Relaxed structures from a DFT study of interstitial Pd in Al2O3 (R-3c)

They can include metastable forms and reference structures, such as a clean host or a free molecule. Learned potentials proposed many of the starting structures, and made any amorphous part.

A periodic cell (Al76O114Pd, charge +2, atomic moments summing to 1.9 μB), relaxed in r2SCAN:
191
Lattice="7.1392 9.6176 4.3319 11.8987 -1.3739 -4.3319 -4.7595 10.9915 -4.3319" pbc="T T T"
O 7.871 8.129 -7.58
O 5.491 9.712 -7.581
O 8.084 10.967 -7.575
Al 7.149 9.605 -6.729
Al 7.129 6.881 -6.267
Al 9.527 10.991 -6.255
Al 4.761 10.948 -6.226
O 8.693 4.274 -5.507
O 6.194 5.52 -5.421
O 10.953 5.486 -5.407
O 4.023 6.761 -5.413
O 8.788 6.774 -5.415
O 1.65 8.355 -5.415
O 6.408 8.358 -5.416
O 11.168 8.354 -5.416
O 3.833 9.606 -5.413
O 8.595 9.625 -5.414
O 1.656 10.881 -5.425
O 6.412 10.879 -5.403
O 11.169 10.878 -5.416
O 8.786 12.48 -5.425
O 10.976 13.738 -5.414
O 8.801 15.002 -5.413
O 4.045 12.443 -5.341
O 6.238 13.768 -5.342
Al 7.041 4.165 -4.582
Al 11.986 4.186 -4.582
Al 4.759 8.238 -4.568
Al 0.003 8.25 -4.577
Al 9.521 8.278 -4.575
Al 2.358 12.352 -4.552
Al 7.161 12.353 -4.552
Al 11.891 12.364 -4.576
Al 9.524 16.489 -4.569
Pd 9.519 2.747 -4.333
Al 11.997 1.33 -4.082
Al 4.73 5.514 -4.089
Al 9.507 5.602 -4.082
Al -2.379 9.622 -4.096
Al 2.376 9.61 -4.088
Al 7.138 9.612 -4.086
Al 11.894 9.615 -4.096
Al 9.527 13.739 -4.087
Al 11.897 17.826 -4.089
Al 4.759 13.739 -3.916
O 8.085 0.009 -3.258
O 12.606 2.875 -3.258
O 7.864 5.358 -3.257
O 8.061 8.239 -3.252
O -1.453 8.254 -3.251
O 5.487 9.499 -3.253
O 10.247 9.513 -3.251
O -1.644 11.1 -3.251
O 12.616 11.101 -3.251
O -1.656 13.63 -3.252
O 15.006 15.225 -3.261
O 8.067 16.489 -3.252
O 10.345 1.221 -3.157
O 7.786 2.794 -3.154
O 5.667 4.128 -3.249
O 10.426 4.226 -3.155
O 3.101 5.386 -3.25
O 12.64 5.393 -3.249
O 0.724 6.98 -3.24
O 5.488 6.978 -3.248
O 10.257 7.013 -3.243
O 3.303 8.242 -3.248
O 12.822 8.247 -3.248
O 0.729 9.505 -3.25
O 3.098 11.096 -3.247
O 7.872 11.098 -3.247
O 0.916 12.364 -3.247
O 5.691 12.353 -3.218
O 10.442 12.366 -3.249
O 3.093 13.625 -3.217
O 7.879 13.622 -3.247
O 12.631 13.624 -3.239
O 5.495 15.239 -3.217
O 10.248 15.226 -3.248
O 12.822 16.479 -3.25
O 10.25 17.75 -3.248
Al 4.744 2.745 -2.397
Al 14.286 2.749 -2.402
Al -2.382 6.912 -2.438
Al 2.384 6.877 -2.409
Al 7.133 6.876 -2.402
Al 11.903 6.884 -2.397
Al -0.003 10.986 -2.408
Al 4.752 10.966 -2.412
Al 9.524 10.991 -2.408
Al 14.243 10.968 -2.438
Al 2.362 15.132 -2.411
Al 7.165 15.119 -2.411
Al 11.89 15.113 -2.409
Al 9.516 19.227 -2.403
Al 9.517 2.748 -2.047
Al 4.755 -0.008 -1.923
Al 2.395 4.125 -1.935
Al 7.101 4.142 -1.893
Al 11.934 4.144 -1.894
Al 4.762 8.239 -1.925
Al 14.273 8.228 -1.935
Al 0.003 8.251 -1.93
Al 9.514 8.25 -1.923
Al 7.157 12.346 -1.921
Al 2.354 12.359 -1.921
Al 11.891 12.363 -1.929
Al -0.005 16.487 -1.924
Al 4.767 16.512 -1.921
Al 9.521 16.491 -1.925
O -0.646 4.075 -1.178
O 15.751 10.887 -1.177
O 4.038 1.483 -1.082
O 1.472 2.741 -1.083
O 6.215 2.747 -1.071
O 4.035 4.011 -1.084
O 1.683 5.614 -1.089
O 6.403 5.617 -1.08
O 11.169 5.609 -1.071
O 15.931 5.599 -1.081
O 3.843 6.874 -1.081
O 8.595 6.864 -1.093
O 13.355 6.865 -1.084
O 1.647 8.129 -1.08
O 6.411 8.132 -1.082
O 11.164 8.126 -1.082
O 15.92 8.1 -1.089
O 4.028 9.723 -1.085
O 8.791 9.729 -1.084
O 13.537 9.719 -1.083
O 1.452 10.989 -1.08
O 6.218 10.978 -1.086
O 10.979 10.99 -1.084
O 4.025 12.239 -1.115
O 8.795 12.25 -1.08
O 13.571 12.238 -1.074
O 11.175 13.848 -1.08
O 1.64 13.856 -1.085
O 6.426 13.852 -1.115
O 3.828 15.125 -1.115
O 8.603 15.114 -1.085
O 1.647 16.38 -1.085
O 6.421 16.382 -1.086
O 4.032 17.979 -1.08
O 6.216 19.236 -1.085
O 8.754 4.014 -1.008
Al 4.76 13.739 -0.417
Al 2.409 1.355 -0.243
Al 4.755 5.499 -0.236
Al 9.518 5.521 -0.219
Al 16.67 9.51 -0.25
Al 2.374 9.616 -0.247
Al 7.144 9.611 -0.244
Al 11.868 9.601 -0.243
Al 9.523 13.735 -0.247
Al 2.381 17.867 -0.247
Al 4.755 2.752 0.247
Al 2.411 6.885 0.243
Al 7.134 6.875 0.244
Al 11.904 6.871 0.246
Al 14.191 10.927 0.25
Al 4.76 10.966 0.219
Al 9.524 10.988 0.236
Al 2.358 15.125 0.22
Al 7.161 15.126 0.219
O 5.525 12.472 1.008
O 3.281 13.71 1.01
O 5.474 15.035 1.009
O 5.484 4.237 1.08
O 3.3 5.497 1.084
O 8.06 5.508 1.086
O 5.487 6.757 1.085
O 10.25 6.763 1.085
O 3.115 8.36 1.082
O 7.867 8.355 1.082
O 12.632 8.357 1.08
O 5.683 9.622 1.093
O 10.435 9.612 1.081
O 3.109 10.878 1.071
O 7.875 10.87 1.08
O 12.595 10.872 1.089
O 10.244 12.476 1.084
O 8.063 13.74 1.071
Al 4.764 8.236 1.923
Al 9.516 8.248 1.924
Al 7.178 12.345 1.893
Al 4.762 13.739 2.046
Al 7.145 9.611 2.402
O 8.79 9.508 3.248
O 6.217 8.248 3.252
O 6.414 11.128 3.257

A periodic cell (Al76O114Pd, charge +4), relaxed in r2SCAN:
191
Lattice="7.1392 9.6176 4.3319 11.8987 -1.3739 -4.3319 -4.7595 10.9915 -4.3319" pbc="T T T"
O 7.856 8.129 -7.559
O 5.49 9.731 -7.595
O 8.065 11 -7.589
Al 7.126 9.634 -6.751
Al 7.116 6.86 -6.259
Al 4.774 11.003 -6.255
Al 9.53 11.019 -6.257
O 8.786 6.737 -5.457
O 8.592 9.629 -5.456
O 8.788 4.223 -5.418
O 6.212 5.492 -5.415
O 10.981 5.479 -5.424
O 4.03 6.757 -5.424
O 1.657 8.364 -5.433
O 6.402 8.359 -5.427
O 11.194 8.356 -5.449
O 3.858 9.618 -5.413
O 1.706 10.877 -5.39
O 6.417 10.887 -5.419
O 11.185 10.885 -5.421
O 4.043 12.48 -5.415
O 8.794 12.485 -5.416
O 10.979 13.745 -5.429
O 6.22 13.753 -5.408
O 8.794 15.015 -5.422
Al 9.523 8.238 -4.787
Al 7.135 4.125 -4.585
Al 11.905 4.113 -4.585
Al 4.76 8.237 -4.581
Al 2.411 12.377 -4.554
Al 7.146 12.374 -4.587
Al 11.902 12.377 -4.596
Al 9.549 16.476 -4.58
Al 0.034 8.22 -4.544
Al 11.898 1.381 -4.089
Al 4.752 5.493 -4.107
Al 9.523 5.464 -4.125
Al 2.404 9.617 -4.065
Al 7.11 9.625 -4.127
Al 11.923 9.633 -4.115
Al 4.771 13.717 -4.091
Al 9.521 13.757 -4.111
Al 11.903 17.863 -4.094
Al -2.374 9.613 -3.892
O 10.251 1.263 -3.252
O 7.882 2.873 -3.252
O 12.633 2.858 -3.255
O 3.109 5.374 -3.256
O 12.642 5.368 -3.255
O 0.738 6.97 -3.257
O 5.469 6.976 -3.257
O 10.28 6.974 -3.337
O 8.024 8.209 -3.336
O 0.747 9.5 -3.251
O 10.233 9.544 -3.325
O 0.934 12.365 -3.26
O 5.691 12.363 -3.251
O 10.453 12.391 -3.27
O -1.643 13.631 -3.258
O 3.123 13.633 -3.253
O 7.875 13.618 -3.252
O 12.634 13.633 -3.256
O 10.251 15.23 -3.259
O 15 15.215 -3.252
O 5.498 15.264 -3.255
O 12.819 16.488 -3.26
O 10.247 17.751 -3.264
O 8.068 0.002 -3.247
O 5.686 4.127 -3.25
O 10.45 4.127 -3.243
O 7.886 5.401 -3.24
O -1.439 8.226 -3.221
O 3.305 8.239 -3.249
O 12.796 8.253 -3.221
O 5.494 9.497 -3.24
O -1.636 11.117 -3.226
O 3.121 11.107 -3.238
O 7.871 11.076 -3.246
O 12.623 11.102 -3.231
O 8.072 16.464 -3.243
Al 11.922 6.823 -2.468
Al 7.084 6.856 -2.458
Al 9.527 11.048 -2.498
Al 9.535 2.745 -2.412
Al 4.745 2.799 -2.38
Al 14.284 2.754 -2.419
Al -2.383 6.839 -2.419
Al 2.39 6.86 -2.413
Al 0.033 10.996 -2.409
Al 4.761 10.988 -2.411
Al 14.29 11.014 -2.439
Al 2.376 15.1 -2.406
Al 7.154 15.098 -2.398
Al 11.896 15.121 -2.42
Al 9.596 19.227 -2.378
Al 9.494 8.244 -2.333
Al 14.303 8.216 -1.953
Al 11.926 12.409 -1.957
Al 2.366 4.129 -1.926
Al 7.143 4.107 -1.944
Al 11.912 4.105 -1.939
Al 0.024 8.219 -1.921
Al 4.748 8.24 -1.933
Al 2.393 12.365 -1.918
Al 7.122 12.376 -1.948
Al 16.667 12.362 -1.929
Al 4.743 16.423 -1.882
Al 0.001 16.482 -1.928
Al 9.53 16.482 -1.927
Al 4.843 0.001 -1.764
O 4.016 1.465 -1.1
O 1.458 2.738 -1.103
O 6.213 2.731 -1.1
O -0.725 4.008 -1.089
O 4.027 4.001 -1.087
O 8.781 3.994 -1.095
O 1.655 5.606 -1.092
O 6.441 5.612 -1.087
O 11.167 5.626 -1.077
O 15.939 5.612 -1.091
O 3.848 6.862 -1.088
O 8.712 6.932 -1.078
O 13.319 6.896 -1.073
O 1.659 8.127 -1.077
O 6.439 8.107 -1.078
O 10.997 8.125 -1.115
O 15.945 8.126 -1.095
O 8.793 9.574 -1.073
O 4.048 9.722 -1.071
O 13.64 9.729 -1.074
O 1.469 10.99 -1.077
O 6.217 11.002 -1.097
O 15.744 10.985 -1.088
O 10.908 11.064 -1.106
O 4.036 12.247 -1.079
O 8.781 12.228 -1.099
O 13.544 12.237 -1.069
O 1.653 13.847 -1.088
O 6.409 13.858 -1.094
O 11.166 13.853 -1.093
O 3.831 15.087 -1.086
O 8.593 15.116 -1.089
O 1.661 16.372 -1.102
O 6.407 16.401 -1.107
O 4.052 17.919 -1.01
O 6.246 19.26 -1.01
Al 9.521 5.395 -0.266
Al 2.39 9.61 -0.254
Al 7.046 9.645 -0.268
Al 9.523 13.771 -0.254
Al 2.372 1.398 -0.218
Al 4.741 5.482 -0.249
Pd 11.914 9.644 -0.169
Al 16.668 9.611 -0.238
Al 4.764 13.726 -0.239
Al 2.362 17.84 -0.221
Al 9.476 8.22 -0.019
Al 7.062 6.802 0.249
Al 11.972 6.781 0.243
Al 2.391 6.859 0.227
Al 4.743 10.998 0.242
Al 14.359 11.02 0.233
Al 9.458 11.11 0.235
Al 2.382 15.108 0.238
Al 7.142 15.101 0.242
Al 4.771 2.75 0.257
O 10.278 9.563 1.04
O 5.504 4.239 1.064
O 3.31 5.493 1.073
O 8.097 5.509 1.068
O 5.478 6.756 1.084
O 10.25 6.924 1.052
O 8 8.273 1.063
O 12.618 8.313 1.145
O 3.103 8.35 1.085
O 5.713 9.591 1.074
O 7.857 10.844 1.064
O 3.103 10.873 1.087
O 12.683 10.883 1.148
O 5.491 12.465 1.08
O 10.261 12.475 1.081
O 3.308 13.741 1.08
O 8.068 13.718 1.063
O 5.493 14.992 1.069
Al 4.757 8.233 1.929
Al 7.13 12.375 1.929
Al 9.517 8.208 2.307
Al 7.113 9.653 2.441
O 6.252 8.233 3.224
O 6.408 11.113 3.245
O 8.767 9.506 3.298

A periodic cell (Al76O114Pd), relaxed in r2SCAN:
191
Lattice="7.1392 9.6176 4.3319 11.8987 -1.3739 -4.3319 -4.7595 10.9915 -4.3319" pbc="T T T"
O 7.862 8.132 -7.578
O 5.48 9.729 -7.57
O 8.068 10.961 -7.584
Al 7.13 9.613 -6.735
Al 9.528 13.621 -6.498
Al 7.128 6.879 -6.254
Al 4.748 10.994 -6.254
Al 9.526 10.941 -6.244
O 8.785 4.241 -5.419
O 6.215 5.499 -5.415
O 10.91 5.581 -5.444
O 4.031 6.766 -5.418
O 8.76 6.773 -5.409
O 1.649 8.377 -5.438
O 6.398 8.36 -5.41
O 11.166 8.367 -5.418
O 3.833 9.624 -5.413
O 8.587 9.602 -5.409
O 1.646 10.886 -5.419
O 6.408 10.885 -5.418
O 11.178 10.872 -5.398
O 4.019 12.477 -5.414
O 11.001 13.74 -5.364
O 6.17 13.752 -5.356
O 8.798 14.981 -5.377
O 8.84 12.4 -5.293
Al 11.791 4.219 -4.719
Al 7.137 4.122 -4.574
Al 4.751 8.25 -4.571
Al 9.515 8.243 -4.572
Al -0.012 8.262 -4.612
Al 2.382 12.364 -4.573
Al 7.125 12.361 -4.564
Al 11.915 12.355 -4.554
Al 9.525 16.49 -4.569
Al 11.854 1.341 -4.058
Al 4.766 5.498 -4.103
Al 9.482 5.517 -4.088
Al -2.39 9.619 -4.099
Al 2.373 9.631 -4.1
Al 7.131 9.616 -4.086
Al 11.895 9.617 -4.091
Al 4.753 13.74 -4.086
Al 11.899 17.868 -4.077
Al 9.524 13.732 -3.989
O 0.706 7.074 -3.363
O 8.044 -0.002 -3.251
O 7.866 2.866 -3.252
O 5.688 4.122 -3.263
O 10.443 4.128 -3.284
O 3.11 5.383 -3.312
O 12.612 5.397 -3.264
O -1.477 8.264 -3.267
O 3.293 8.254 -3.253
O 0.725 9.539 -3.257
O 10.244 9.502 -3.251
O 5.479 15.23 -3.251
O 8.061 16.489 -3.256
O 10.199 1.247 -3.248
O 7.855 5.391 -3.247
O 5.475 6.981 -3.241
O 10.237 6.986 -3.249
O 8.052 8.243 -3.245
O 12.821 8.25 -3.247
O 5.479 9.505 -3.247
O -1.649 11.085 -3.247
O 3.109 11.106 -3.248
O 7.851 11.092 -3.237
O 12.632 11.101 -3.246
O 0.93 12.376 -3.25
O 5.675 12.36 -3.241
O 10.458 12.357 -3.215
O -1.614 13.571 -3.187
O 3.111 13.631 -3.246
O 7.859 13.626 -3.229
O 12.641 13.628 -3.244
O 10.254 15.231 -3.231
O 15.005 15.232 -3.249
O 12.825 16.491 -3.242
O 10.244 17.754 -3.246
O 12.472 2.608 -2.903
Al 2.345 6.892 -2.468
Al 4.781 2.746 -2.408
Al 9.514 2.753 -2.405
Al -2.394 6.893 -2.42
Al 7.128 6.877 -2.4
Al 11.889 6.873 -2.405
Al 0.005 11.009 -2.409
Al 4.756 10.991 -2.405
Al 9.511 10.976 -2.411
Al 14.28 11 -2.405
Al 2.386 15.115 -2.408
Al 7.123 15.124 -2.41
Al 11.91 15.116 -2.406
Al 9.511 19.24 -2.412
Al 2.373 4.087 -2.147
Al -0.003 8.283 -1.963
Al 4.759 0.006 -1.932
Al 7.134 4.129 -1.923
Al 11.89 4.092 -1.926
Al 4.744 8.241 -1.923
Al 9.514 8.241 -1.926
Al 14.281 8.26 -1.916
Al 2.383 12.375 -1.929
Al 7.123 12.36 -1.923
Al 11.906 12.354 -1.921
Al 16.646 12.365 -1.929
Al 0.038 16.51 -1.883
Al 4.754 16.488 -1.933
Al 9.52 16.505 -1.929
O 1.309 5.695 -1.593
O 1.447 2.651 -1.16
O 4.035 1.487 -1.08
O 6.236 2.74 -1.086
O -0.747 3.994 -1.07
O 4.105 4.008 -1.124
O 8.782 4.019 -1.094
O 6.414 5.62 -1.081
O 11.172 5.598 -1.094
O 3.791 6.863 -1.079
O 8.599 6.871 -1.083
O 13.363 6.866 -1.092
O 6.402 8.138 -1.087
O 11.171 8.128 -1.09
O 15.929 8.142 -1.074
O 1.644 8.158 -1.075
O 4.026 9.732 -1.083
O 8.789 9.721 -1.085
O 13.548 9.734 -1.082
O 1.457 11.007 -1.085
O 6.21 10.991 -1.077
O 10.98 10.977 -1.088
O 15.726 10.995 -1.083
O 8.795 12.235 -1.119
O 4.027 12.258 -1.082
O 13.55 12.254 -1.082
O 1.655 13.855 -1.08
O 6.399 13.857 -1.093
O 11.179 13.851 -1.107
O 3.839 15.115 -1.08
O 8.592 15.122 -1.107
O 1.668 16.381 -1.071
O 6.399 16.38 -1.105
O 4.029 17.973 -1.09
O 6.214 19.244 -1.1
O 15.956 5.631 -1.041
Al 9.516 13.732 -0.338
Al 2.382 1.352 -0.241
Al 4.784 5.525 -0.219
Al 9.523 5.492 -0.246
Al 7.136 9.617 -0.241
Al 11.899 9.614 -0.243
Al 16.639 9.616 -0.236
Al 2.375 9.659 -0.246
Al 4.762 13.743 -0.243
Al 2.387 17.872 -0.236
Pd 2.03 4.668 0.023
Al 4.771 2.753 0.24
Al 7.165 6.88 0.242
Al 11.899 6.865 0.233
Al 4.758 10.996 0.242
Al 9.518 10.977 0.225
Al 14.276 10.995 0.243
Al 2.386 15.118 0.242
Al 7.143 15.125 0.234
Al 2.417 6.998 0.316
O 10.277 12.463 1.033
O 8.049 13.652 0.959
O 5.498 4.239 1.089
O 8.068 5.494 1.082
O 5.558 6.8 1.1
O 10.248 6.761 1.073
O 3.137 8.426 1.105
O 7.879 8.363 1.079
O 12.623 8.355 1.072
O 5.685 9.629 1.087
O 10.443 9.62 1.077
O 3.107 10.903 1.08
O 7.864 10.867 1.064
O 12.629 10.88 1.082
O 5.481 12.48 1.083
O 3.305 13.749 1.085
O 5.501 15.012 1.093
O 3.464 5.694 1.216
Al 9.523 8.245 1.917
Al 4.789 8.259 1.946
Al 7.127 12.343 1.915
Al 7.147 9.622 2.407
O 8.793 9.493 3.246
O 6.228 8.259 3.262
O 6.389 11.095 3.255

A periodic cell (Al76O114Pd, charge -2), relaxed in r2SCAN:
191
Lattice="7.1392 9.6176 4.3319 11.8987 -1.3739 -4.3319 -4.7595 10.9915 -4.3319" pbc="T T T"
O 7.861 8.139 -7.576
O 5.487 9.729 -7.569
O 8.072 10.965 -7.583
Al 7.139 9.626 -6.737
Al 9.565 13.706 -6.554
Al 4.762 11.003 -6.256
Al 7.133 6.884 -6.245
Al 9.522 10.983 -6.246
O 10.912 5.614 -5.457
O 1.661 8.418 -5.475
O 8.791 4.241 -5.426
O 6.223 5.499 -5.411
O 4.039 6.766 -5.412
O 8.76 6.778 -5.404
O 6.403 8.369 -5.411
O 11.167 8.385 -5.42
O 3.848 9.634 -5.41
O 8.597 9.61 -5.413
O 1.663 10.905 -5.427
O 6.422 10.896 -5.423
O 11.189 10.887 -5.404
O 4.039 12.477 -5.414
O 6.175 13.773 -5.351
O 8.88 12.416 -5.273
O 11.027 13.741 -5.34
O 8.818 14.993 -5.344
Al -0.023 8.294 -4.681
Al 7.154 4.128 -4.564
Al 9.521 8.243 -4.573
Al 4.749 8.253 -4.563
Al 2.403 12.366 -4.571
Al 7.152 12.39 -4.583
Al 9.528 16.497 -4.55
Al 11.926 12.361 -4.549
Al 11.887 1.388 -4.055
Al 4.766 5.496 -4.091
Al 9.536 5.501 -4.079
Al -2.394 9.639 -4.094
Al 2.365 9.625 -4.089
Al 7.137 9.623 -4.092
Al 11.905 9.615 -4.097
Al 4.777 13.747 -4.085
Al 11.905 17.867 -4.078
Al 9.534 13.739 -4.009
O 0.751 7.303 -3.451
O 8.055 0 -3.255
O 10.216 1.248 -3.253
O 7.885 2.865 -3.257
O 5.704 4.126 -3.259
O 10.46 4.122 -3.284
O 3.115 5.366 -3.318
O 5.494 6.982 -3.259
O 3.296 8.247 -3.253
O -1.497 8.295 -3.268
O 5.487 9.509 -3.251
O 10.252 9.507 -3.258
O 0.717 9.646 -3.269
O 5.686 12.353 -3.252
O 7.876 5.393 -3.248
O 10.237 6.999 -3.238
O 8.055 8.249 -3.247
O 12.818 8.266 -3.231
O -1.653 11.113 -3.247
O 3.117 11.108 -3.249
O 7.86 11.087 -3.249
O 12.642 11.1 -3.245
O 0.947 12.402 -3.237
O 10.483 12.36 -3.216
O -1.611 13.609 -3.2
O 3.136 13.628 -3.238
O 7.875 13.631 -3.216
O 12.66 13.63 -3.234
O 5.482 15.235 -3.234
O 10.264 15.229 -3.207
O 15.01 15.232 -3.244
O 8.07 16.486 -3.22
O 12.833 16.491 -3.232
O 10.266 17.758 -3.231
O 12.648 5.505 -3.045
O 12.531 2.564 -2.822
Al 4.781 2.762 -2.387
Al 9.543 2.768 -2.406
Al 2.305 6.841 -2.392
Al -2.388 6.906 -2.42
Al 7.134 6.873 -2.402
Al 4.763 10.993 -2.41
Al 9.523 10.975 -2.43
Al 14.281 10.981 -2.403
Al 0.003 11.054 -2.406
Al 2.407 15.107 -2.403
Al 11.918 15.114 -2.397
Al 9.523 19.249 -2.409
Al 11.877 6.916 -2.349
Al 7.119 15.119 -2.34
Al 2.278 4.092 -2.207
O 0.912 5.58 -2.208
Al 11.919 4.132 -1.991
Al 0.005 8.334 -2.022
Al 16.616 12.349 -1.951
Al 4.772 0.026 -1.932
Al 7.146 4.127 -1.916
Al 4.744 8.241 -1.929
Al 9.507 8.237 -1.929
Al 14.282 8.249 -1.91
Al 2.396 12.371 -1.923
Al 7.134 12.359 -1.934
Al 11.917 12.35 -1.92
Al 0.067 16.502 -1.864
Al 4.763 16.492 -1.924
Al 9.522 16.508 -1.913
O 1.422 2.593 -1.168
O 8.832 12.197 -1.174
O 4.045 1.481 -1.072
O 6.274 2.726 -1.09
O -0.818 3.912 -1.121
O 4.172 3.974 -1.081
O 8.786 4.025 -1.083
O 6.42 5.618 -1.077
O 3.861 6.904 -1.084
O 8.6 6.868 -1.079
O 1.616 8.138 -1.092
O 6.416 8.138 -1.098
O 11.16 8.144 -1.076
O 15.933 8.138 -1.076
O 4.022 9.736 -1.086
O 8.795 9.709 -1.091
O 13.547 9.735 -1.079
O 1.469 11.007 -1.069
O 6.218 10.98 -1.087
O 10.997 10.97 -1.093
O 15.716 10.981 -1.088
O 4.037 12.257 -1.088
O 13.558 12.258 -1.08
O 6.4 13.843 -1.121
O 11.19 13.843 -1.108
O 1.672 13.851 -1.067
O 3.847 15.114 -1.072
O 8.602 15.133 -1.056
O 1.689 16.38 -1.052
O 6.395 16.403 -1.111
O 4.03 17.975 -1.082
O 6.207 19.273 -1.111
O 11.162 5.616 -1.04
O 15.966 5.633 -1.022
O 13.374 6.919 -1.005
Al -0.052 5.528 -0.69
Al 9.518 13.692 -0.368
Al 4.806 13.746 -0.256
Al 2.388 1.36 -0.241
Al 4.737 5.525 -0.219
Al 9.529 5.492 -0.231
Al 2.37 9.612 -0.241
Al 7.138 9.601 -0.246
Al 11.903 9.617 -0.234
Al 16.654 9.617 -0.241
Al 2.396 17.871 -0.224
Pd 1.946 4.681 -0.109
Al 4.794 2.774 0.245
Al 7.152 6.862 0.238
Al 4.748 10.98 0.227
Al 9.519 10.972 0.219
Al 14.285 11 0.244
Al 2.403 15.113 0.246
Al 11.906 6.859 0.265
Al 2.322 6.906 0.367
Al 7.267 15.155 0.443
O 8.053 13.406 0.809
O 10.303 12.445 1.031
O 5.539 4.234 1.111
O 8.075 5.496 1.091
O 5.556 6.793 1.108
O 10.248 6.776 1.088
O 7.877 8.335 1.081
O 3.115 8.39 1.106
O 12.619 8.374 1.087
O 5.674 9.607 1.075
O 10.441 9.625 1.079
O 7.863 10.802 1.058
O 3.108 10.883 1.084
O 12.637 10.89 1.083
O 5.46 12.454 1.06
O 3.305 13.737 1.086
O 5.499 15.013 1.084
O 3.48 5.606 1.292
Al 4.77 8.24 1.935
Al 9.52 8.251 1.919
Al 7.103 12.275 1.895
Al 7.142 9.592 2.405
O 6.382 11.054 3.24
O 6.23 8.243 3.266
O 8.791 9.483 3.251
